Monoclinic MgAu2SiS2Se2 from first principles

MgAu2SiS2Se2 was derived from MgCu2SiS2Se2 (C2) by replacing Cu by Au.

We optimised the atoms and lattice with plane-wave PBEsol in VASP, keeping the symmetry. We then ran LDA+SOC (GPAW) on the result. For comparison we relaxed it with the hybrid HSE06 (VASP).

Computing times, on virtual CPUs of a shared Intel Xeon server
Method | k-points | One run
PBEsol (VASP) | 5×5×5 | not given
LDA+SOC (GPAW) | 5×5×5 | 4.1 min on 2 CPUs
r2SCAN (VASP) | 5×5×5 | not given
MS0 (VASP) | 5×5×5 | not given
HSE06 (VASP) | 3×3×3 | not given
HSE12s (VASP) | 3×3×3 | not given
One run is the wall time to compute the 8-atom cell from scratch, at fixed geometry with those k-points, plus any analysis of its bands, orbitals and charges, which differs between methods. Semilocal runs correct the energies, forces and stresses of HSE06 (VASP) and HSE12s (VASP) for a coarse k-mesh, and a single run's time leaves them out.

An atom moved by 1.2 Å as the cell relaxed, so its bonds may not be those that it was built with. The cell's proportions changed by 22% as it relaxed. The formation energy's elemental references include the S8 molecule. The HSE06 k-mesh is coarse, which can put its gap about 0.05 eV off.

{"space_group": "C2 (No. 5)", "abc_angstrom": [12.533, 6.137, 5.043], "angles": [90, 113.05, 90], "sites": [["Mg", "2a", 0, 0.5057, 0], ["Si", "2b", 0, 0.9884, 0.5], ["S", "4c", 0.116, 0.8083, 0.3542], ["Au", "4c", 0.3547, 0.0034, 0.3607], ["Se", "4c", 0.3711, 0.6812, 0.1065]]}

Si has 2 S at 2.17 and 2 Se at 2.33 Å.

Property | Method and value
Band gap (eV) | PBEsol gives 1.80, HSE06 gives 3.26, LDA+SOC gives 1.65
Formation energy (eV/atom) | PBEsol gives −0.481, HSE06 gives −0.570
Volume per atom (Å³) | PBEsol gives 22.31, HSE06 gives 24.87
Mean static permittivity | PBEsol gives 12.1
Bulk modulus (GPa) | PBEsol gives 30
Harmonic-mean electron mass (m_e) | PBEsol gives 0.479

In PBEsol the gap is indirect; the valence edge is mainly Au d and Se p. MS0 in the program VASP disagrees on the harmonic-mean electron mass, giving 0.611 m_e.

At 0 K, PBEsol finds no imaginary vibration at the zone centre.